Relaxed structures: Mg3WO6

Films of Mg3WO6 were cut with (001) or (010) faces. Each has the bulk's composition, and bare surfaces. Indices refer to the conventional cell of the ordered crystal (P21/c). The in-plane lattice was held at the bulk's, and all atoms relaxed.

Mg3WO6 (P21/c), relaxed in HSE06:
{"group": "P2_1/c", "cell": {"a": 5.097, "b": 5.287, "c": 9.103, "beta": 123.82}, "sites": [["Mg", "2a", 0, 0, 0], ["Mg", "4e", 0.229, 0.5503, 0.2355], ["O", "4e", 0.134, 0.6759, 0.947], ["O", "4e", 0.2513, 0.1991, 0.9169], ["O", "4e", 0.3925, 0.5754, 0.765], ["W", "2d", 0.5, 0, 0.5]]}

The (001) surface of Mg3WO6 (P21/c), 11.3 Å film, relaxed in HSE06:
30
Lattice="5.0931 0 0 0 5.288 0 0 0 24.1249" pbc="T T F"
O 1.765 2.32 6.479
Mg 0.017 2.91 6.894
O 3.621 4.004 7.49
O 4.111 1.506 7.759
W 2.571 2.519 8.096
Mg 4.978 5.228 8.489
O 0.961 3.599 8.573
O 1.653 1.052 8.927
O 3.188 3.069 9.943
Mg 0.048 2.416 10.03
O 4.366 0.441 10.318
Mg 2.433 4.965 10.267
O 0.833 3.728 11.374
O 1.536 0.951 11.67
W 5.053 0 12.062
Mg 2.507 2.644 12.062
O 3.477 4.337 12.455
O 4.18 1.56 12.751
O 0.647 4.847 13.807
Mg 2.58 0.323 13.858
Mg 4.965 2.872 14.095
O 1.825 2.219 14.182
O 3.36 4.236 15.198
Mg 0.035 0.06 15.636
O 4.052 1.689 15.552
W 2.442 2.769 16.029
O 0.902 3.782 16.366
O 1.392 1.284 16.635
Mg 4.996 2.378 17.231
O 3.248 2.968 17.646

The (001) surface of Mg3WO6 (P21/c), 11.3 Å film, relaxed in PBEsol:
30
Lattice="5.0996 0 0 0 5.3089 0 0 0 24.1249" pbc="T T F"
O 1.775 2.34 6.475
Mg 0.023 2.921 6.903
O 3.633 4.027 7.508
O 4.122 1.504 7.758
W 2.581 2.527 8.111
Mg 4.991 5.245 8.49
O 0.97 3.614 8.596
O 1.648 1.045 8.924
Mg 0.057 2.405 10.049
O 3.192 3.061 9.967
O 4.36 0.43 10.31
Mg 2.428 4.969 10.258
O 0.837 3.734 11.384
O 1.541 0.959 11.652
W 5.06 0 12.062
Mg 2.51 2.654 12.062
O 3.479 4.35 12.473
O 4.183 1.575 12.741
O 0.659 4.879 13.815
Mg 2.592 0.34 13.867
Mg 4.962 2.904 14.076
O 1.827 2.248 14.158
O 3.371 4.264 15.201
O 4.049 1.695 15.529
Mg 0.028 0.064 15.635
W 2.438 2.782 16.014
O 0.897 3.805 16.367
O 1.386 1.282 16.616
Mg 4.996 2.388 17.222
O 3.244 2.969 17.65

The (001) surface of Mg3WO6 (P21/c), 11.3 Å film, relaxed in r2SCAN:
30
Lattice="5.0948 0 0 0 5.3013 0 0 0 24.1249" pbc="T T F"
O 1.769 2.33 6.478
Mg 0.023 2.928 6.898
O 3.627 4.025 7.502
O 4.126 1.514 7.759
W 2.578 2.523 8.107
Mg 4.986 5.243 8.487
O 0.965 3.609 8.59
O 1.651 1.045 8.927
Mg 0.056 2.407 10.044
O 3.195 3.062 9.962
O 4.36 0.432 10.311
Mg 2.43 4.964 10.262
O 0.837 3.73 11.38
O 1.541 0.956 11.656
W 5.055 0 12.062
Mg 2.507 2.651 12.062
O 3.474 4.345 12.469
O 4.177 1.571 12.745
O 0.655 4.87 13.814
Mg 2.585 0.337 13.863
Mg 4.958 2.894 14.081
O 1.82 2.239 14.162
O 3.364 4.256 15.198
O 4.05 1.692 15.535
Mg 0.029 0.058 15.638
W 2.437 2.778 16.018
O 0.888 3.787 16.366
O 1.388 1.276 16.622
Mg 4.992 2.373 17.227
O 3.246 2.971 17.647

The (010) surface of Mg3WO6 (P21/c), 10.6 Å film, relaxed in HSE06:
40
Lattice="5.0931 -0.0004 0 -0.0272 7.5628 0 0 0 23.0575" pbc="T T F"
O 1.354 0.356 6.317
Mg 0.129 1.934 6.622
O 0.823 3.681 6.66
O 3.361 1.805 7.143
Mg 0.165 5.313 7.538
W 2.529 0.156 7.665
Mg 2.469 3.564 7.68
O 1.994 5.908 7.983
O 4.246 7.077 7.988
O 4.036 4.302 8.752
O 1.694 0.772 9.104
O 1.55 3.418 9.489
O 4.294 1.972 10.033
Mg 2.454 5.386 10
Mg 4.971 7.534 10.004
W 4.957 3.652 10.29
O 0.512 5.587 10.454
Mg 2.322 1.941 10.726
O 3.283 6.983 11.1
O 3.515 4.284 11.366
O 0.982 0.502 11.692
O 0.75 3.202 11.957
Mg 4.854 5.722 12.331
O 3.072 1.805 12.604
W 2.397 7.434 12.768
O 1.734 5.754 13.024
Mg 5.014 1.604 13.057
Mg 2.438 3.753 13.053
O 4.083 7.199 13.569
O 4.227 4.553 13.953
O 1.503 0.52 14.306
O 4.554 2.126 15.075
O 1.713 3.296 15.069
W 5.062 3.938 15.392
Mg 5.001 7.346 15.377
Mg 2.725 1.531 15.52
O 0.801 5.587 15.914
Mg 2.662 5.715 16.435
O 3.356 7.462 16.397
O 3.887 4.137 16.74

The (010) surface of Mg3WO6 (P21/c), 10.6 Å film, relaxed in PBEsol:
40
Lattice="5.0996 0 0 -0.0268 7.5427 0 0 0 23.0575" pbc="T T F"
O 1.339 0.329 6.319
O 0.812 3.677 6.636
Mg 0.127 1.916 6.668
O 3.344 1.814 7.142
Mg 0.167 5.315 7.514
W 2.533 0.158 7.67
Mg 2.47 3.592 7.652
O 2.017 5.866 7.976
O 4.268 7.07 7.983
O 4.05 4.29 8.73
O 1.687 0.762 9.123
O 1.56 3.404 9.463
O 4.3 1.949 10.018
Mg 2.463 5.373 9.996
Mg 4.973 7.52 9.996
W 4.969 3.647 10.279
O 0.514 5.578 10.445
Mg 2.335 1.955 10.725
O 3.297 6.956 11.103
O 3.505 4.256 11.357
O 0.969 0.484 11.7
O 0.761 3.185 11.955
Mg 4.871 5.726 12.333
O 3.077 1.806 12.613
W 2.405 7.418 12.778
O 1.737 5.721 13.04
Mg 5.026 1.602 13.062
Mg 2.437 3.748 13.061
O 4.096 7.175 13.594
O 4.224 4.533 13.935
O 1.514 0.519 14.328
O 4.58 2.094 15.082
O 1.732 3.298 15.075
W 5.069 3.929 15.388
Mg 5.006 7.363 15.406
Mg 2.73 1.544 15.544
O 0.78 5.586 15.916
Mg 2.664 5.687 16.39
O 3.348 7.448 16.422
O 3.876 4.1 16.738

The (010) surface of Mg3WO6 (P21/c), 10.6 Å film, relaxed in r2SCAN:
40
Lattice="5.0948 -0.0009 0 -0.028 7.551 0 0 0 23.0575" pbc="T T F"
O 1.34 0.346 6.323
Mg 0.122 1.927 6.638
O 0.812 3.68 6.645
O 3.347 1.817 7.147
Mg 0.161 5.318 7.515
W 2.529 0.159 7.672
Mg 2.466 3.59 7.662
O 2 5.881 7.977
O 4.257 7.073 7.994
O 4.044 4.302 8.737
O 1.69 0.759 9.124
O 1.56 3.406 9.469
O 4.294 1.954 10.017
Mg 2.46 5.373 9.993
Mg 4.973 7.523 10.004
W 4.964 3.646 10.281
O 0.52 5.579 10.455
Mg 2.333 1.95 10.723
O 3.293 6.957 11.103
O 3.504 4.261 11.355
O 0.97 0.486 11.703
O 0.759 3.182 11.955
Mg 4.866 5.725 12.334
O 3.081 1.803 12.602
W 2.402 7.422 12.777
O 1.733 5.73 13.041
Mg 5.022 1.597 13.065
Mg 2.44 3.748 13.053
O 4.094 7.181 13.588
O 4.223 4.534 13.934
O 1.51 0.527 14.32
O 4.562 2.105 15.08
O 1.724 3.298 15.064
W 5.063 3.934 15.386
Mg 4.999 7.365 15.396
Mg 2.722 1.542 15.543
O 0.785 5.593 15.911
Mg 2.655 5.703 16.419
O 3.345 7.455 16.412
O 3.873 4.121 16.735
